Relaxed structures: Sc3RuC4

Films of Sc3RuC4 with (100) faces were cut to different thicknesses. Each has the bulk's composition, and bare surfaces. The in-plane lattice was held at the bulk's, and all atoms relaxed.

Sc3RuC4 (Immm), relaxed in PBEsol:
{"group": "Immm", "cell": {"a": 3.283, "b": 4.465, "c": 12.267}, "sites": [["C", "8l", 0, 0.1601, 0.3715], ["Ru", "2b", 0, 0.5, 0.5], ["Sc", "2d", 0, 0.5, 0], ["Sc", "4i", 0, 0, 0.1899]]}

The (100) surface of Sc3RuC4 (Immm), 4.9 Å film, relaxed in PBEsol:
24
Lattice="12.2662 0 0 0 4.4646 0 0 0 16.2822" pbc="T T F"
Sc 3.694 2.232 6.544
Sc 8.572 2.232 6.544
Sc 6.133 0 6.588
C 1.533 1.556 6.557
C 10.733 1.556 6.557
C 1.533 2.908 6.557
C 10.733 2.908 6.557
Ru 0 0 6.688
Sc 2.322 0 8.141
Sc 9.945 0 8.141
C 4.567 0.738 8.141
C 7.7 0.738 8.141
Sc 0 2.232 8.141
Ru 6.133 2.232 8.141
C 4.567 3.727 8.141
C 7.7 3.727 8.141
Ru 0 0 9.595
Sc 6.133 0 9.694
C 1.533 1.556 9.725
C 10.733 1.556 9.725
Sc 3.694 2.232 9.738
Sc 8.572 2.232 9.738
C 1.533 2.908 9.725
C 10.733 2.908 9.725

The (100) surface of Sc3RuC4 (Immm), 6.6 Å film, relaxed in PBEsol:
32
Lattice="12.2662 0 0 0 4.4646 0 0 0 17.9233" pbc="T T F"
Sc 6.133 0 6.415
Sc 3.602 2.232 6.481
Sc 8.664 2.232 6.481
Ru 0 0 6.746
C 1.437 1.558 6.691
C 10.829 1.558 6.691
C 1.437 2.907 6.691
C 10.829 2.907 6.691
Ru 6.133 2.232 7.836
C 4.528 0.731 7.902
C 7.738 0.731 7.902
C 4.528 3.733 7.902
C 7.738 3.733 7.902
Sc 2.29 0 8.162
Sc 9.976 0 8.162
Sc 0 2.232 8.394
Sc 6.133 0 9.53
Sc 3.843 2.232 9.761
Sc 8.423 2.232 9.761
C 1.605 1.501 10.022
C 10.661 1.501 10.022
C 1.605 2.964 10.022
C 10.661 2.964 10.022
Ru 0 0 10.088
C 4.696 0.675 11.233
C 7.57 0.675 11.233
Ru 6.133 2.232 11.177
C 4.696 3.79 11.233
C 7.57 3.79 11.233
Sc 2.531 0 11.443
Sc 9.735 0 11.443
Sc 0 2.232 11.509

The (100) surface of Sc3RuC4 (Immm), 8.2 Å film, relaxed in PBEsol:
40
Lattice="12.2662 0 0 0 4.4646 0 0 0 19.5644" pbc="T T F"
Sc 6.133 0 6.546
Sc 3.661 2.232 6.536
Sc 8.605 2.232 6.536
C 1.485 1.557 6.594
C 10.781 1.557 6.594
C 1.485 2.907 6.594
C 10.781 2.907 6.594
Ru 0 0 6.689
C 4.571 0.732 8.041
C 7.695 0.732 8.041
Ru 6.133 2.232 7.992
C 4.571 3.733 8.041
C 7.695 3.733 8.041
Sc 2.324 0 8.112
Sc 9.943 0 8.112
Sc 0 2.232 8.231
Ru 0 0 9.782
Sc 6.133 0 9.782
C 1.63 1.514 9.782
C 10.636 1.514 9.782
Sc 3.837 2.232 9.782
Sc 8.43 2.232 9.782
C 1.63 2.951 9.782
C 10.636 2.951 9.782
Sc 0 2.232 11.334
Sc 2.324 0 11.452
Sc 9.943 0 11.452
C 4.571 0.732 11.524
C 7.695 0.732 11.524
C 4.571 3.733 11.524
C 7.695 3.733 11.524
Ru 6.133 2.232 11.572
Ru 0 0 12.875
Sc 6.133 0 13.018
C 1.485 1.557 12.971
C 10.781 1.557 12.971
Sc 3.661 2.232 13.029
Sc 8.605 2.232 13.029
C 1.485 2.907 12.971
C 10.781 2.907 12.971
